Relaxed structures: LiBeN

In LiBeN, every Li atom was replaced by Na or K. Each began in the structure of LiBeN, and the atoms and the lattice relaxed within its symmetry.

LiBeN (P21/c), relaxed in r2SCAN (VASP):
{"group": "P2_1/c", "cell": {"a": 4.51, "b": 4.711, "c": 5.775, "beta": 125.15}, "sites": [["Be", "4e", 0.4178, 0.1073, 0.1067], ["Li", "4e", 0.176, 0.5434, 0.9136], ["N", "4e", 0.3473, 0.1963, 0.7999]]}

NaBeN (Cmce), relaxed in PBEsol (VASP):
{"group": "Cmce", "cell": {"a": 8.146, "b": 5.651, "c": 5.67}, "sites": [["Be", "8f", 0, 0.1301, 0.6308], ["N", "8f", 0, 0.1656, 0.3365], ["Na", "8d", 0.176, 0, 0]]}

KBeN (Cmce), relaxed in r2SCAN (VASP):
{"group": "Cmce", "cell": {"a": 9.798, "b": 5.761, "c": 5.766}, "sites": [["Be", "8f", 0, 0.1298, 0.1299], ["K", "8d", 0.1809, 0, 0.5], ["N", "8f", 0, 0.1638, 0.8367]]}
